Relaxed structures from a DFT study of Sn on Mo's site in MoS2 (R3m)

They can include metastable forms and reference structures, such as a clean host or a free molecule. Learned potentials proposed many of the starting structures, and made any amorphous part.

A periodic cell (Mo15S32Sn, atomic moments summing to 1.7 μB), relaxed in r2SCAN+rVV10:
48
Lattice="6.3508 -3.6667 -6.1949 0 7.3333 -6.1949 6.3508 3.6667 6.1949" pbc="T T T"
S 6.351 -1.66 -7.777
S 4.761 0.979 -7.772
S 7.949 0.977 -7.772
S 6.355 3.68 -7.755
S 1.688 6.344 -7.774
S 11.02 6.347 -7.774
Mo 4.743 -0.796 -6.201
Mo 7.967 -0.799 -6.201
Mo 3.191 1.849 -6.198
Mo 9.521 1.848 -6.198
Mo 6.356 1.857 -6.2
Mo 4.772 4.584 -6.199
Mo 7.938 4.585 -6.199
Sn 0.004 7.331 -6.193
Mo 3.269 7.295 -6.198
Mo 9.437 7.293 -6.198
S 6.351 -1.653 -4.621
S 4.761 0.979 -4.623
S 7.949 0.976 -4.624
S 3.2 3.648 -4.624
S 9.51 3.648 -4.624
S 6.355 3.68 -4.643
S 1.692 6.342 -4.618
S 11.016 6.345 -4.618
S 4.801 6.406 -4.625
S 7.906 6.405 -4.623
S 4.799 -0.925 -1.574
S 7.907 -0.926 -1.575
S 6.354 1.838 -1.561
S 4.765 4.574 -1.555
S 7.943 4.575 -1.555
S 3.161 7.317 -1.574
S 6.353 7.302 -1.552
S 9.548 7.317 -1.575
S 3.166 1.832 -1.541
S 9.541 1.832 -1.54
Mo 6.355 0 -0.003
Mo 4.771 2.745 -0.002
Mo 7.938 2.745 -0.001
Mo 6.355 5.482 0
Mo 4.739 8.158 -0.002
Mo 7.972 8.158 -0.002
S 3.163 1.831 1.533
S 9.545 1.831 1.532
S 6.354 7.304 1.547
S 6.354 1.836 1.559
S 4.763 4.572 1.555
S 7.947 4.573 1.555

A periodic cell (Mo15S32Sn, charge +2, atomic moments summing to 1.7 μB), relaxed in r2SCAN+rVV10:
48
Lattice="6.3508 -3.6667 -6.1949 0 7.3333 -6.1949 6.3508 3.6667 6.1949" pbc="T T T"
S 6.354 -1.657 -7.777
S 4.756 0.975 -7.769
S 7.952 0.975 -7.769
S 6.353 3.678 -7.753
S 1.704 6.342 -7.78
S 11.003 6.342 -7.78
Sn 6.355 -3.654 -6.188
Mo 4.743 -0.804 -6.2
Mo 7.969 -0.804 -6.2
Mo 3.179 1.834 -6.196
Mo 6.355 1.855 -6.196
Mo 1.656 4.505 -6.197
Mo 11.053 4.504 -6.198
Mo 4.767 4.582 -6.198
Mo 7.943 4.581 -6.199
Mo 3.285 7.307 -6.201
Mo 9.422 7.305 -6.203
S 6.354 -1.652 -4.621
S 4.755 0.974 -4.621
S 7.955 0.973 -4.622
S 3.204 3.638 -4.62
S 9.505 3.638 -4.621
S 6.354 3.683 -4.643
S 1.712 6.34 -4.611
S 10.994 6.339 -4.612
S 4.804 6.407 -4.624
S 7.905 6.406 -4.624
S 4.803 -0.926 -1.577
S 7.903 -0.928 -1.578
S 3.166 1.83 -1.55
S 6.354 1.842 -1.567
S 9.543 1.83 -1.551
S 4.772 4.573 -1.559
S 7.935 4.573 -1.558
S 3.156 7.305 -1.577
S 9.551 7.305 -1.576
S 6.354 7.326 -1.548
Mo 6.356 0.012 -0.004
Mo 4.767 2.741 -0.003
Mo 7.944 2.741 -0.003
Mo 3.18 5.501 -0.002
Mo 6.355 5.489 -0.002
S 3.165 1.831 1.54
S 9.546 1.828 1.538
S 6.354 7.328 1.542
S 6.355 1.84 1.561
S 4.774 4.571 1.557
S 7.935 4.571 1.557

A periodic cell (Mo15S32Sn, charge -2), relaxed in r2SCAN+rVV10:
48
Lattice="6.3508 -3.6667 -6.1949 0 7.3333 -6.1949 6.3508 3.6667 6.1949" pbc="T T T"
S 6.351 -1.691 -7.79
S 6.351 3.669 -7.771
S 1.686 6.343 -7.776
S 11.016 6.343 -7.777
Mo 3.207 1.846 -6.214
Mo 6.352 1.841 -6.215
Mo 9.497 1.847 -6.213
Mo 4.774 4.578 -6.214
Mo 7.93 4.578 -6.213
Mo 6.352 7.308 -6.211
S 6.351 3.668 -4.659
S 6.352 -1.689 -4.635
S 4.766 0.956 -4.636
S 7.937 0.956 -4.636
S 3.214 3.642 -4.637
S 9.489 3.642 -4.637
S 1.687 6.341 -4.645
S 11.016 6.341 -4.644
S 4.796 6.404 -4.64
S 7.907 6.404 -4.639
S 4.793 -0.925 -1.585
S 7.91 -0.926 -1.585
S 3.182 1.833 -1.556
S 6.35 1.832 -1.564
S 9.519 1.833 -1.555
S 1.587 4.619 -1.593
S 4.758 4.584 -1.564
S 7.943 4.584 -1.565
S 11.115 4.618 -1.593
S 3.14 7.312 -1.592
S 6.35 7.324 -1.555
S 9.561 7.311 -1.592
Sn 0 0.021 -0.018
Mo 3.271 -0.009 -0.014
Mo 9.433 -0.008 -0.014
Mo 4.764 2.749 -0.014
Mo 7.939 2.749 -0.014
Mo 1.634 2.84 -0.016
Mo 11.07 2.84 -0.017
Mo 6.352 5.494 -0.014
Mo 4.702 8.161 -0.017
Mo 8.001 8.161 -0.018
S 3.18 1.832 1.526
S 6.351 1.83 1.537
S 9.522 1.833 1.526
S 4.756 4.584 1.537
S 7.947 4.584 1.537
S 6.351 7.327 1.519

A periodic cell (Mo15S32Sn, charge -1, atomic moments summing to 0.9 μB), relaxed in r2SCAN+rVV10:
48
Lattice="6.3508 -3.6667 -6.1949 0 7.3333 -6.1949 6.3508 3.6667 6.1949" pbc="T T T"
S 6.355 -1.662 -7.778
S 4.764 0.97 -7.778
S 7.943 0.969 -7.777
S 6.352 3.681 -7.761
S 1.681 6.335 -7.779
S 11.022 6.332 -7.781
Mo 4.738 -0.815 -6.207
Mo 7.972 -0.815 -6.205
Mo 3.201 1.848 -6.205
Mo 9.505 1.849 -6.204
Mo 6.354 1.855 -6.206
Mo 4.769 4.585 -6.206
Mo 7.938 4.585 -6.206
Mo 3.267 7.324 -6.204
Mo 6.354 7.32 -6.205
Mo 9.438 7.32 -6.208
S 6.353 3.682 -4.651
S 6.353 -1.662 -4.636
S 4.764 0.969 -4.631
S 7.942 0.97 -4.629
S 3.21 3.643 -4.628
S 9.495 3.645 -4.628
S 1.682 6.335 -4.631
S 11.02 6.332 -4.632
S 4.793 6.41 -4.635
S 7.914 6.41 -4.634
S 4.791 -0.921 -1.578
S 7.912 -0.923 -1.58
S 3.174 1.834 -1.552
S 6.352 1.837 -1.558
S 9.533 1.833 -1.555
S 4.76 4.582 -1.556
S 7.944 4.582 -1.558
S 3.145 7.311 -1.585
S 6.352 7.314 -1.55
S 9.558 7.312 -1.585
Mo 4.762 2.748 -0.007
Mo 7.945 2.747 -0.009
Mo 6.354 5.489 -0.005
Mo 4.711 8.156 -0.011
Mo 7.995 8.157 -0.01
S 3.172 1.831 1.534
S 6.355 1.834 1.542
S 9.537 1.83 1.53
S 4.758 4.581 1.547
S 7.949 4.579 1.545
S 6.353 7.32 1.53
Sn 6.352 3.671 6.181

A periodic cell (Mo15S32Sn, charge +1, atomic moments summing to 2.6 μB), relaxed in r2SCAN+rVV10:
48
Lattice="6.3508 -3.6667 -6.1949 0 7.3333 -6.1949 6.3508 3.6667 6.1949" pbc="T T T"
S 6.354 -1.677 -7.781
S 4.757 0.965 -7.771
S 3.209 3.642 -7.772
S 6.354 3.672 -7.755
S 1.705 6.347 -7.776
S 11.003 6.347 -7.777
Sn 6.354 -3.651 -6.192
Mo 4.735 -0.813 -6.199
Mo 7.975 -0.812 -6.199
Mo 3.183 1.837 -6.198
Mo 6.355 1.847 -6.198
Mo 1.664 4.507 -6.198
Mo 11.045 4.507 -6.198
Mo 4.777 4.582 -6.198
Mo 7.933 4.582 -6.198
Mo 3.281 7.308 -6.199
Mo 9.428 7.308 -6.199
S 6.355 -1.675 -4.617
S 4.758 0.965 -4.623
S 7.952 0.966 -4.623
S 3.211 3.639 -4.622
S 9.498 3.639 -4.622
S 6.354 3.672 -4.641
S 1.711 6.343 -4.615
S 10.997 6.342 -4.614
S 4.805 6.407 -4.622
S 7.904 6.407 -4.621
S 4.803 -0.925 -1.577
S 7.905 -0.926 -1.577
S 6.354 1.837 -1.563
S 1.599 4.632 -1.576
S 4.773 4.579 -1.56
S 7.935 4.579 -1.56
S 3.148 7.309 -1.577
S 3.176 1.838 -1.545
S 9.531 1.838 -1.545
S 6.354 7.333 -1.544
Mo 6.355 -0.002 -0.003
Mo 4.777 2.75 -0.003
Mo 7.933 2.75 -0.002
Mo 3.176 5.504 -0.004
Mo 6.355 5.492 -0.002
S 3.176 1.837 1.538
S 9.533 1.837 1.538
S 6.354 7.335 1.537
S 6.354 1.836 1.56
S 4.772 4.578 1.557
S 7.936 4.578 1.558

A periodic cell (Mo31S64Sn, atomic moments summing to 1.7 μB), relaxed in r2SCAN+rVV10:
96
Lattice="-12.7017 0 0 -6.3508 -11 0 -6.3508 -3.6667 12.3898" pbc="T T T"
Mo -12.701 -10.997 -0.001
Mo -14.285 -8.246 0.001
Mo -11.117 -8.245 0.001
Mo -7.967 -8.123 -0.001
Mo -4.733 -8.129 0
Mo -12.702 -5.509 0.002
Mo -9.518 -5.484 0
Mo -6.35 -5.476 -0.001
Mo -3.182 -5.484 0
Mo -14.313 -2.829 0.001
Mo -11.09 -2.828 0.001
Mo -7.93 -2.747 -0.001
Mo -4.77 -2.746 -0.001
Sn -12.7 -0.01 0.009
Mo -9.433 -0.027 -0.001
Mo -3.272 -0.03 -0.001
S -15.885 -9.164 1.538
S -9.516 -9.164 1.537
S -12.701 -9.158 1.56
S -6.354 -9.003 1.579
S -14.291 -6.418 1.557
S -11.112 -6.418 1.557
S -7.946 -6.354 1.577
S -4.755 -6.358 1.575
S -12.702 -3.686 1.555
S -9.509 -3.678 1.568
S -6.35 -3.655 1.557
S -3.193 -3.678 1.569
S -10.999 -0.973 1.585
S -1.704 -0.972 1.585
S -7.899 -0.925 1.571
S -4.804 -0.926 1.573
S -19.053 -10.993 4.64
S -15.876 -10.993 4.641
S -12.702 -10.993 4.641
S -9.528 -10.993 4.642
S -17.465 -8.242 4.641
S -14.291 -8.244 4.639
S -11.113 -8.244 4.64
S -7.939 -8.242 4.641
S -15.877 -5.493 4.642
S -12.702 -5.492 4.639
S -9.526 -5.493 4.642
S -6.351 -5.493 4.644
S -14.29 -2.743 4.642
S -11.114 -2.743 4.642
S -7.939 -2.743 4.643
S -4.763 -2.743 4.643
Mo -19.053 -12.826 6.196
Mo -15.877 -12.826 6.196
Mo -12.702 -12.826 6.197
Mo -9.526 -12.826 6.196
Mo -17.465 -10.076 6.194
Mo -14.29 -10.076 6.194
Mo -11.114 -10.077 6.195
Mo -7.939 -10.076 6.195
Mo -15.877 -7.326 6.195
Mo -12.702 -7.327 6.191
Mo -9.526 -7.326 6.195
Mo -6.351 -7.327 6.196
Mo -14.289 -4.576 6.194
Mo -11.114 -4.576 6.194
Mo -7.939 -4.576 6.197
Mo -4.763 -4.576 6.197
S -19.053 -10.992 7.749
S -12.702 -10.991 7.748
S -14.289 -8.242 7.747
S -11.116 -8.242 7.747
S -15.876 -5.493 7.748
S -12.702 -5.495 7.746
S -9.528 -5.493 7.748
S -15.877 -10.993 7.75
S -9.527 -10.993 7.751
S -17.465 -8.243 7.75
S -7.939 -8.243 7.75
S -6.351 -5.494 7.752
S -14.29 -2.744 7.751
S -11.114 -2.743 7.751
S -7.939 -2.743 7.752
S -4.763 -2.742 7.752
S -19.052 -12.823 10.832
S -12.705 -12.677 10.817
S -20.641 -10.085 10.836
S -17.464 -10.084 10.835
S -14.297 -10.022 10.813
S -11.105 -10.025 10.815
S -19.053 -7.354 10.838
S -15.862 -7.344 10.822
S -12.701 -7.322 10.831
S -9.542 -7.345 10.822
S -17.356 -4.637 10.811
S -14.251 -4.592 10.818
S -11.154 -4.593 10.816
S -8.049 -4.635 10.812
S -22.234 -12.829 10.852
S -15.869 -12.83 10.853

A periodic cell (Mo31S64Sn, charge -2), relaxed in r2SCAN+rVV10:
96
Lattice="-12.7017 0 0 -6.3508 -11 0 -6.3508 -3.6667 12.3898" pbc="T T T"
Sn -6.345 -10.987 0.007
Mo -14.287 -8.25 0.006
Mo -11.119 -8.249 0.006
Mo -7.986 -8.16 0.006
Mo -4.718 -8.162 0.006
Mo -12.702 -5.507 0.006
Mo -9.502 -5.486 0.004
Mo -6.351 -5.491 0.003
Mo -3.199 -5.489 0.003
Mo -11.058 -2.837 0.005
Mo -7.93 -2.756 0.003
Mo -4.773 -2.756 0.003
Mo -1.643 -2.835 0.006
Mo -9.43 -0.007 0.005
Mo -6.352 -0.026 0.004
Mo -3.273 -0.007 0.006
S -15.872 -9.167 1.546
S -9.534 -9.166 1.545
S -12.703 -3.676 1.544
S -12.703 -9.172 1.556
S -6.355 -9.04 1.583
S -14.293 -6.417 1.556
S -11.11 -6.416 1.557
S -7.942 -6.38 1.578
S -4.758 -6.382 1.577
S -9.494 -3.689 1.578
S -6.351 -3.668 1.559
S -3.205 -3.69 1.576
S -11.012 -0.986 1.578
S -1.684 -0.978 1.575
S -7.906 -0.932 1.577
S -4.797 -0.931 1.576
S -19.052 -11.001 4.636
S -15.877 -11.002 4.637
S -12.701 -11.001 4.637
S -9.526 -11.002 4.637
S -17.464 -8.251 4.638
S -14.29 -8.251 4.635
S -11.113 -8.251 4.635
S -7.939 -8.25 4.638
S -15.877 -5.501 4.637
S -12.701 -5.5 4.635
S -9.526 -5.502 4.638
S -6.351 -5.501 4.641
S -14.289 -2.751 4.637
S -11.113 -2.752 4.638
S -7.938 -2.751 4.641
S -4.763 -2.751 4.641
Mo -17.465 -10.084 6.192
Mo -14.29 -10.084 6.191
Mo -11.114 -10.084 6.191
Mo -7.939 -10.084 6.192
Mo -15.877 -7.334 6.192
Mo -12.702 -7.335 6.189
Mo -9.527 -7.334 6.193
Mo -6.351 -7.334 6.193
Mo -14.29 -4.585 6.192
Mo -11.114 -4.584 6.192
Mo -7.94 -4.584 6.195
Mo -4.763 -4.585 6.194
Mo -12.702 -1.834 6.193
Mo -9.527 -1.834 6.193
Mo -6.351 -1.834 6.194
Mo -3.176 -1.834 6.193
S -19.053 -11.001 7.748
S -15.877 -11.001 7.749
S -12.702 -11 7.747
S -9.527 -11.001 7.749
S -17.465 -8.251 7.749
S -14.288 -8.251 7.746
S -11.115 -8.251 7.746
S -7.939 -8.251 7.75
S -15.876 -5.502 7.748
S -12.702 -5.503 7.746
S -9.527 -5.502 7.749
S -14.289 -2.752 7.749
S -11.114 -2.752 7.75
S -6.351 -5.502 7.752
S -7.939 -2.751 7.752
S -4.764 -2.751 7.752
S -19.053 -12.837 10.845
S -12.706 -12.71 10.821
S -20.643 -10.085 10.845
S -17.461 -10.084 10.845
S -11.108 -10.051 10.822
S -14.293 -10.048 10.82
S -15.846 -7.355 10.82
S -9.553 -7.356 10.822
S -12.701 -7.334 10.838
S -17.365 -4.651 10.824
S -14.258 -4.597 10.822
S -11.145 -4.596 10.823
S -8.032 -4.643 10.828
S -22.221 -12.832 10.855
S -15.886 -12.832 10.856
S -19.053 -7.345 10.857

A periodic cell (Mo31S64Sn, charge -1, atomic moments summing to 0.9 μB), relaxed in r2SCAN+rVV10:
96
Lattice="-12.7017 0 0 -6.3508 -11 0 -6.3508 -3.6667 12.3898" pbc="T T T"
Mo -9.619 -10.999 0.001
Sn -6.352 -10.997 0.006
Mo -14.29 -8.249 0.003
Mo -11.118 -8.247 0.002
Mo -7.985 -8.151 0.002
Mo -4.73 -8.146 0.002
Mo -12.702 -5.507 0.003
Mo -9.513 -5.489 0.001
Mo -6.35 -5.479 0
Mo -3.185 -5.489 0.001
Mo -14.337 -2.833 0.002
Mo -11.062 -2.838 0.002
Mo -7.929 -2.75 0
Mo -4.768 -2.748 0.001
Mo -9.43 -0.015 0.002
Mo -6.349 -0.01 0.001
S -15.883 -9.166 1.543
S -9.531 -9.161 1.546
S -12.702 -3.677 1.546
S -12.704 -9.163 1.556
S -6.356 -9.016 1.575
S -14.292 -6.417 1.557
S -11.112 -6.415 1.556
S -7.944 -6.368 1.572
S -4.758 -6.367 1.573
S -9.494 -3.688 1.572
S -6.349 -3.658 1.558
S -3.203 -3.685 1.572
S -11 -0.99 1.577
S -1.693 -0.98 1.579
S -7.901 -0.927 1.572
S -4.794 -0.923 1.571
S -19.052 -10.996 4.636
S -15.876 -10.997 4.638
S -12.702 -10.996 4.638
S -9.527 -10.996 4.638
S -17.465 -8.245 4.638
S -14.291 -8.247 4.636
S -11.113 -8.247 4.636
S -7.939 -8.245 4.638
S -15.877 -5.496 4.638
S -12.701 -5.495 4.636
S -9.526 -5.496 4.638
S -6.351 -5.496 4.641
S -14.29 -2.746 4.638
S -11.113 -2.747 4.638
S -7.938 -2.746 4.641
S -4.763 -2.746 4.641
Mo -19.052 -12.829 6.191
Mo -15.877 -12.829 6.193
Mo -12.701 -12.829 6.195
Mo -9.526 -12.829 6.193
Mo -17.465 -10.08 6.191
Mo -14.29 -10.08 6.192
Mo -11.114 -10.08 6.192
Mo -7.938 -10.08 6.192
Mo -15.877 -7.33 6.192
Mo -12.702 -7.33 6.189
Mo -9.526 -7.33 6.192
Mo -6.351 -7.33 6.193
Mo -14.289 -4.58 6.191
Mo -11.114 -4.58 6.192
Mo -7.939 -4.58 6.195
Mo -4.763 -4.58 6.195
S -19.052 -10.996 7.747
S -15.877 -10.995 7.748
S -12.702 -10.994 7.747
S -9.527 -10.996 7.748
S -17.464 -8.246 7.748
S -14.288 -8.246 7.745
S -11.115 -8.245 7.744
S -7.939 -8.246 7.748
S -15.875 -5.497 7.747
S -12.702 -5.497 7.744
S -9.528 -5.497 7.747
S -14.289 -2.747 7.748
S -11.115 -2.747 7.748
S -6.351 -5.497 7.751
S -7.939 -2.746 7.751
S -4.763 -2.746 7.751
S -19.055 -12.829 10.838
S -15.883 -12.826 10.847
S -12.706 -12.687 10.822
S -20.642 -10.084 10.838
S -17.464 -10.082 10.839
S -14.294 -10.036 10.82
S -11.108 -10.035 10.82
S -15.846 -7.354 10.82
S -9.553 -7.351 10.821
S -19.053 -7.345 10.848
S -12.699 -7.324 10.833
S -17.355 -4.655 10.82
S -14.253 -4.593 10.82
S -11.144 -4.589 10.821
S -8.04 -4.645 10.818
S -22.232 -12.832 10.851

A periodic cell (Mo31S64Sn, charge +1, atomic moments summing to 2.6 μB), relaxed in r2SCAN+rVV10:
96
Lattice="-12.7017 0 0 -6.3508 -11 0 -6.3508 -3.6667 12.3898" pbc="T T T"
Sn -6.348 -10.992 0.007
Mo -14.286 -8.243 -0.001
Mo -11.12 -8.245 -0.001
Mo -12.704 -5.504 0
Mo -6.35 -5.482 -0.001
Mo -3.181 -5.495 -0.001
Mo -4.773 -2.752 -0.001
Mo -1.659 -2.821 0
Mo -6.352 0 -0.001
S -15.88 -9.165 1.541
S -9.525 -9.163 1.541
S -12.7 -3.664 1.541
S -12.703 -9.16 1.558
S -6.352 -9.022 1.589
S -14.286 -6.417 1.559
S -11.121 -6.418 1.559
S -7.947 -6.372 1.572
S -4.755 -6.372 1.573
S -9.494 -3.692 1.572
S -6.35 -3.662 1.558
S -3.205 -3.69 1.573
S -10.994 -0.988 1.588
S -1.702 -0.983 1.589
S -7.899 -0.927 1.573
S -4.8 -0.925 1.572
S -19.052 -10.996 4.644
S -15.876 -10.997 4.645
S -12.701 -10.997 4.643
S -9.527 -10.998 4.645
S -17.464 -8.245 4.645
S -14.29 -8.247 4.641
S -11.112 -8.247 4.641
S -7.939 -8.245 4.645
S -15.877 -5.497 4.643
S -12.701 -5.495 4.641
S -9.526 -5.497 4.643
S -6.351 -5.497 4.645
S -14.29 -2.748 4.645
S -11.112 -2.748 4.645
S -7.938 -2.747 4.645
S -4.763 -2.748 4.645
Mo -19.053 -12.831 6.196
Mo -15.877 -12.83 6.198
Mo -12.702 -12.83 6.197
Mo -9.527 -12.831 6.197
Mo -17.465 -10.08 6.197
Mo -14.29 -10.079 6.196
Mo -11.115 -10.079 6.196
Mo -7.94 -10.08 6.197
Mo -15.877 -7.329 6.195
Mo -12.702 -7.33 6.193
Mo -9.528 -7.329 6.197
Mo -6.351 -7.33 6.197
Mo -14.29 -4.581 6.196
Mo -11.115 -4.581 6.196
Mo -7.939 -4.581 6.197
Mo -4.763 -4.581 6.197
S -19.053 -10.998 7.749
S -12.702 -10.996 7.748
S -14.289 -8.246 7.747
S -11.115 -8.247 7.748
S -15.875 -5.498 7.749
S -12.701 -5.499 7.748
S -9.527 -5.498 7.75
S -15.877 -10.997 7.751
S -9.527 -10.997 7.751
S -17.464 -8.247 7.751
S -7.939 -8.247 7.751
S -6.351 -5.498 7.752
S -14.289 -2.748 7.751
S -11.114 -2.748 7.751
S -7.938 -2.748 7.752
S -4.763 -2.748 7.752
S -22.229 -12.831 10.847
S -19.053 -12.825 10.832
S -15.876 -12.829 10.847
S -12.702 -12.695 10.803
S -20.636 -10.084 10.831
S -17.472 -10.085 10.831
S -14.297 -10.038 10.817
S -11.106 -10.038 10.815
S -15.846 -7.358 10.816
S -9.555 -7.356 10.816
S -19.051 -7.333 10.847
S -12.701 -7.328 10.83
S -17.35 -4.65 10.805
S -14.25 -4.594 10.815
S -11.15 -4.592 10.817
S -8.046 -4.646 10.804
Mo -14.317 -11.815 12.387
Mo -11.087 -11.812 12.388
Mo -15.875 -9.162 12.388
Mo -17.395 -6.488 12.388
Mo -14.28 -6.417 12.388
Mo -15.777 -3.69 12.388
Mo -9.623 -3.689 12.387

A periodic cell (Mo15S32Sn, charge +1, net moment 3 μB), relaxed in HSE06:
48
Lattice="6.3508 -3.6667 -6.1949 0 7.3333 -6.1949 6.3508 3.6667 6.1949" pbc="T T T"
S 6.354 -1.668 -7.758
S 4.758 0.97 -7.755
S 7.95 0.971 -7.755
S 3.215 3.638 -7.756
S 9.493 3.638 -7.756
S 1.716 6.342 -7.753
S 10.993 6.343 -7.754
S 4.809 6.405 -7.756
S 7.899 6.405 -7.756
S 6.354 3.671 -7.737
Sn 6.354 -3.655 -6.194
Mo 4.73 -0.804 -6.199
Mo 7.979 -0.804 -6.199
Mo 3.182 1.837 -6.198
Mo 6.354 1.848 -6.198
Mo 1.671 4.499 -6.198
Mo 11.039 4.499 -6.198
Mo 4.777 4.582 -6.198
Mo 7.932 4.582 -6.198
Mo 3.294 7.308 -6.198
Mo 9.415 7.308 -6.199
S 6.355 3.672 -4.66
S 6.355 -1.668 -4.641
S 4.758 0.971 -4.639
S 7.951 0.971 -4.64
S 3.217 3.636 -4.638
S 9.492 3.636 -4.638
S 1.72 6.339 -4.639
S 10.988 6.338 -4.639
S 4.811 6.403 -4.638
S 7.899 6.404 -4.638
S 3.179 1.841 -1.525
S 6.354 1.837 -1.544
S 9.528 1.841 -1.525
S 4.773 4.579 -1.541
S 7.935 4.579 -1.541
S 6.354 7.33 -1.523
Mo 6.354 0 -0.002
Mo 4.778 2.752 -0.002
Mo 7.931 2.752 -0.002
Mo 3.176 5.503 -0.003
Mo 6.354 5.489 -0.001
S 3.178 1.841 1.518
S 6.354 1.836 1.542
S 9.531 1.84 1.518
S 4.772 4.579 1.539
S 7.936 4.579 1.539
S 6.354 7.333 1.516

A periodic cell (Mo15S32Sn, net moment 2 μB), relaxed in HSE06:
48
Lattice="6.3508 -3.6667 -6.1949 0 7.3333 -6.1949 6.3508 3.6667 6.1949" pbc="T T T"
S 6.353 -1.65 -7.752
S 4.761 0.984 -7.756
S 7.948 0.984 -7.756
S 3.2 3.647 -7.752
S 1.699 6.341 -7.751
S 11.01 6.343 -7.751
S 4.806 6.403 -7.754
S 7.903 6.403 -7.753
S 6.354 3.68 -7.736
Mo 4.737 -0.788 -6.2
Mo 7.972 -0.789 -6.2
Mo 3.19 1.847 -6.198
Mo 9.52 1.847 -6.198
Mo 6.355 1.857 -6.199
Mo 4.771 4.585 -6.199
Mo 7.938 4.585 -6.198
Sn 0.004 7.324 -6.194
Mo 3.284 7.295 -6.198
Mo 9.424 7.295 -6.198
S 6.355 3.68 -4.661
S 6.353 -1.645 -4.647
S 4.761 0.984 -4.64
S 7.948 0.983 -4.64
S 3.203 3.646 -4.642
S 9.507 3.646 -4.642
S 1.702 6.34 -4.642
S 11.007 6.341 -4.642
S 4.807 6.402 -4.641
S 7.902 6.402 -4.64
S 3.158 7.314 -1.557
S 3.168 1.835 -1.52
S 6.354 1.837 -1.542
S 9.539 1.835 -1.52
S 4.764 4.574 -1.536
S 7.944 4.574 -1.536
S 6.354 7.298 -1.532
Mo 6.354 0.001 -0.002
Mo 4.773 2.746 -0.001
Mo 7.935 2.747 -0.001
Mo 6.354 5.479 0
Mo 7.973 8.15 -0.002
Mo 4.737 8.15 -0.002
S 3.166 1.834 1.513
S 6.354 1.835 1.54
S 9.543 1.834 1.512
S 4.762 4.573 1.536
S 7.947 4.573 1.536
S 6.354 7.3 1.528

A periodic cell (Mo15S32Sn, charge -1, net moment 1 μB), relaxed in HSE06:
48
Lattice="6.3508 -3.6667 -6.1949 0 7.3333 -6.1949 6.3508 3.6667 6.1949" pbc="T T T"
S 6.357 -1.655 -7.756
S 4.764 0.983 -7.763
S 7.944 0.965 -7.763
S 3.203 3.649 -7.761
S 9.489 3.639 -7.763
S 1.682 6.346 -7.761
S 10.997 6.323 -7.751
S 7.893 6.397 -7.768
S 6.348 3.679 -7.741
Mo 4.759 -0.787 -6.206
Mo 9.499 1.849 -6.205
Mo 3.196 1.851 -6.205
Mo 6.353 1.854 -6.206
Mo 4.765 4.587 -6.206
Mo 7.932 4.585 -6.205
Mo 6.358 7.316 -6.204
Mo 9.405 7.281 -6.205
S 6.357 -1.654 -4.658
S 6.347 3.679 -4.67
S 1.682 6.346 -4.65
S 10.994 6.321 -4.658
S 4.787 6.415 -4.659
S 4.764 0.984 -4.647
S 7.943 0.965 -4.647
S 3.205 3.649 -4.648
S 9.488 3.638 -4.645
S 7.893 6.396 -4.638
S 4.787 -0.917 -1.555
S 3.199 1.845 -1.54
S 6.361 1.833 -1.538
S 9.552 1.827 -1.522
S 4.76 4.586 -1.537
S 7.948 4.576 -1.538
S 6.351 7.308 -1.533
Sn 0.013 -0.002 -0.011
Mo 3.264 0.02 -0.01
Mo 7.949 2.745 -0.008
Mo 1.656 2.845 -0.011
Mo 4.774 2.753 -0.008
Mo 6.357 5.487 -0.007
Mo 4.709 8.142 -0.01
Mo 7.986 8.16 -0.011
S 3.196 1.844 1.519
S 6.361 1.832 1.523
S 9.554 1.826 1.501
S 4.758 4.585 1.523
S 7.95 4.576 1.525
S 6.352 7.312 1.512

A periodic cell (Mo15S32Sn, charge -2), relaxed in HSE06:
48
Lattice="6.3508 -3.6667 -6.1949 0 7.3333 -6.1949 6.3508 3.6667 6.1949" pbc="T T T"
S 6.351 -1.684 -7.763
S 4.763 0.957 -7.77
S 7.939 0.957 -7.77
S 3.215 3.642 -7.77
S 9.487 3.642 -7.769
S 6.351 3.668 -7.751
S 1.696 6.339 -7.75
S 11.006 6.339 -7.752
S 7.906 6.405 -7.762
Mo 3.205 1.846 -6.213
Mo 6.352 1.841 -6.215
Mo 9.498 1.846 -6.212
Mo 4.774 4.577 -6.213
Mo 7.93 4.578 -6.213
Mo 6.352 7.309 -6.211
S 6.351 -1.683 -4.662
S 4.765 0.959 -4.654
S 7.938 0.96 -4.654
S 3.218 3.64 -4.655
S 9.486 3.64 -4.654
S 6.351 3.668 -4.677
S 1.698 6.337 -4.67
S 11.005 6.337 -4.67
S 4.799 6.402 -4.659
S 7.904 6.402 -4.658
S 4.798 -0.929 -1.567
S 3.188 1.837 -1.536
S 6.351 1.829 -1.543
S 9.514 1.837 -1.537
S 4.757 4.585 -1.545
S 7.944 4.585 -1.545
S 6.351 7.318 -1.536
Mo 3.282 -0.001 -0.015
Mo 9.421 -0.001 -0.015
Mo 1.645 2.846 -0.016
Mo 4.768 2.752 -0.014
Mo 7.934 2.753 -0.014
Mo 11.058 2.846 -0.017
Mo 6.351 5.49 -0.014
Mo 4.702 8.15 -0.017
Mo 8.001 8.149 -0.017
S 3.185 1.836 1.506
S 6.351 1.827 1.516
S 9.517 1.836 1.505
S 4.755 4.586 1.517
S 7.948 4.586 1.517
S 6.351 7.322 1.501
Sn 6.351 3.683 6.178
